Tetragonal Cs2LiSbCl6 from first principles

Cs2LiSbCl6 was built from Cs2LiSbBr6 (P4/mmm; itself made from CsPbI3 by substitution) by replacing Br by Cl.

How was it computed?
LDA: plane-wave DFT (Quantum ESPRESSO), gave the structure
HSE06: hybrid DFT (VASP), at the LDA geometry
PET-OMat-S: machine-learned potential, relaxed for itself

Computing times, on virtual CPUs of a shared server
Method | k-points | One run
LDA (Quantum ESPRESSO) | 5×5×3 | 3.5 min on 4 CPUs
revTPSS (VASP) | 5×5×3 | not given
HSE06 (VASP) | 3×3×2 | not given
PET-OMat-S | n/a | under 1 s on 1 CPU
One run is the wall time to compute the 10-atom cell from scratch, at fixed geometry with those k-points, plus any analysis of its bands, orbitals and charges, which differs between methods.

A machine-learned potential finds that this structure, once disturbed, distorts and gains at least 27 meV per atom.

Where are the atoms?
{"space_group": "P4/mmm (No. 123)", "abc_angstrom": [5.156, 5.156, 10.352], "angles": [90, 90, 90], "sites": [["Li", "1a", 0, 0, 0], ["Cl", "2f", 0, 0.5, 0], ["Cl", "2g", 0, 0, 0.2539], ["Cl", "2e", 0, 0.5, 0.5], ["Sb", "1b", 0, 0, 0.5], ["Cs", "2h", 0.5, 0.5, 0.2058]]}

Li has 6 Cl at 2.58 to 2.63 Å; Sb has 6 Cl at 2.55 to 2.58 Å.

What does the calculation predict?
Band gap (eV): LDA gives 0.29, HSE06 gives 0.61
Formation energy (eV/atom): LDA gives −1.708, PET-OMat-S gives −1.667
Volume per atom (Å³): LDA gives 27.52, PET-OMat-S gives 32.35
Bulk modulus (GPa): PET-OMat-S gives 15

The LDA gap is so narrow that the bands may be crossed or inverted.

What is known of its stability?
At 0 K, PET-OMat-S finds it unstable, with imaginary vibration at the zone centre (down to 118i cm⁻¹).